Trigonal NbSn3Se7Te from first principles

This crystal was derived from NbW3Se7Te (P3m1; itself made from WSe2 by substitution) by replacing W by Sn.

The geometry is from r2SCAN+D3(BJ) (VASP, 450 eV cutoff) under symmetry constraints. Single-point runs followed with the hybrid HSE06+D3(BJ) (VASP) and OFR2 (VASP). Values from rev-vdW-DF2 (VASP) follow a separate relaxation.

Computing times, on virtual CPUs of a shared Intel Xeon server
Method | k-points | One run
r2SCAN+D3(BJ) (VASP) | 12×12×1 | not given
r2SCAN+D3(BJ) (GPAW) | 12×12×1 | 13 min on 8 CPUs
rev-vdW-DF2 (VASP) | 12×12×1 | not given
OFR2 (VASP) | 12×12×1 | not given
r2SCAN (GPAW) | 12×12×1 | 8.1 min on 4 CPUs
HSE06+D3(BJ) (VASP) | 12×12×1 | not given
PBEsol+DMFT (w2dynamics) | 10×10×2 | not given
One run is the wall time to compute the 12-atom cell from scratch, at fixed geometry with those k-points, plus any analysis of its bands, orbitals and charges, which differs between methods. HSE06+D3(BJ) (VASP) takes its exact exchange from every second k-point along each axis. DMFT's k-points and times are for primitive cells, which can have fewer atoms, and one run covers its bands and all the iterations of its loop.

A machine-learned potential finds that this structure, once disturbed, distorts and gains at least 125 meV per atom. HSE06+D3(BJ) tends to make a metal's bands too wide and its moments too large, so a GGA is often nearer to measurement. OFR2 is an orbital-free form of r2SCAN, made for metals, which takes the density's Laplacian in place of the kinetic energy density. The density of states is a broadened average over interpolated bands, and can be 20% or more from the value at the Fermi level itself.

The crystal is trigonal (P3m1). Its primitive cell in fractional coordinates:
a, b, c = 3.698, 3.698, 25.369 Å; α, β, γ = 90°, 90°, 120°
Se 0.3333 0.6667 0.4431
Se 0.6667 0.3333 0.1936
Se 0.3333 0.6667 0.3077
Se 0.6667 0.3333 0.0692
Se 0.6667 0.3333 0.6893
Se 0.3333 0.6667 0.7995
Se 0.6667 0.3333 0.554
Nb 0.3333 0.6667 0.1314
Te 0.3333 0.6667 0.95
Sn 0.6667 0.3333 0.3754
Sn 0.6667 0.3333 0.8654
Sn 0.3333 0.6667 0.6214

Formation energy (eV/atom): r2SCAN+D3(BJ) gives −0.300, rev-vdW-DF2 gives −0.255
Volume per atom (Å³): r2SCAN+D3(BJ) gives 25.04, rev-vdW-DF2 gives 24.67
Density of states within 0.4 eV of E_F (states/eV per atom): r2SCAN+D3(BJ) gives 0.51, HSE06+D3(BJ) gives 0.38, rev-vdW-DF2 gives 0.57, OFR2 gives 0.56

It has no band gap in r2SCAN+D3(BJ), and the states at the Fermi level are mainly Se p and Nb d. It has none in HSE06+D3(BJ) either. Dynamical mean-field theory (PBEsol+DMFT in w2dynamics; U = 3 eV and J = 0.48 eV on Nb d; a static U of 3 eV on Se p and 2 eV on Te p) describes the paramagnet at 600 K. Such results depend on U and J, and some true Mott insulators stay metals. The paramagnet is a Fermi liquid. It has a mass enhancement of 1.1 and no large unscreened d moment.